Relaxed structures: Si4GeC3

The amount of N in Si4GeC3 was varied, by putting it in place of one C atom in cells of 32 and 16 atoms. In each cell the atoms and the lattice relaxed.

N substituting for C in Si4GeC3 (P-43m), 8.33% N, relaxed in r2SCAN (VASP):
{"group": "I-42m", "cell": {"a": 9.281, "c": 9.337}, "sites": [["C", "2a", 0, 0, 0], ["C", "4c", 0, 0.5, 0], ["C", "16j", 0.0005, 0.2495, 0.2499], ["Ge", "8i", 0.2482, 0.2482, 0.4994], ["N", "2b", 0, 0, 0.5], ["Si", "8i", 0.1136, 0.1136, 0.6399], ["Si", "8i", 0.1141, 0.1141, 0.1361], ["Si", "16j", 0.1129, 0.3866, 0.3635]]}

N substituting for C in Si4GeC3 (P-43m), 8.33% N, relaxed in PBE (Quantum ESPRESSO):
{"group": "I-42m", "cell": {"a": 9.334, "c": 9.391}, "sites": [["C", "2a", 0, 0, 0], ["C", "4c", 0, 0.5, 0], ["C", "16j", 0.0005, 0.2495, 0.2499], ["Ge", "8i", 0.2483, 0.2483, 0.4992], ["N", "2b", 0, 0, 0.5], ["Si", "8i", 0.1136, 0.1136, 0.6402], ["Si", "8i", 0.1138, 0.1138, 0.1364], ["Si", "16j", 0.1126, 0.3869, 0.3632]]}

N substituting for C in Si4GeC3 (P-43m), 16.7% N, relaxed in r2SCAN (VASP):
{"group": "I-4m2", "cell": {"a": 6.534, "c": 9.368}, "sites": [["C", "2c", 0, 0.5, 0.25], ["C", "8g", 0.2485, 0.2485, 0.5], ["Ge", "4e", 0, 0, 0.2495], ["N", "2d", 0, 0.5, 0.75], ["Si", "8i", 0, 0.2745, 0.8911], ["Si", "8i", 0, 0.2748, 0.3865]]}

N substituting for C in Si4GeC3 (P-43m), 16.7% N, relaxed in PBE (Quantum ESPRESSO):
{"group": "I-4m2", "cell": {"a": 6.573, "c": 9.429}, "sites": [["C", "2c", 0, 0.5, 0.25], ["C", "8g", 0.2486, 0.2486, 0.5], ["Ge", "4e", 0, 0, 0.2497], ["N", "2d", 0, 0.5, 0.75], ["Si", "8i", 0, 0.2745, 0.8913], ["Si", "8i", 0, 0.2752, 0.3867]]}
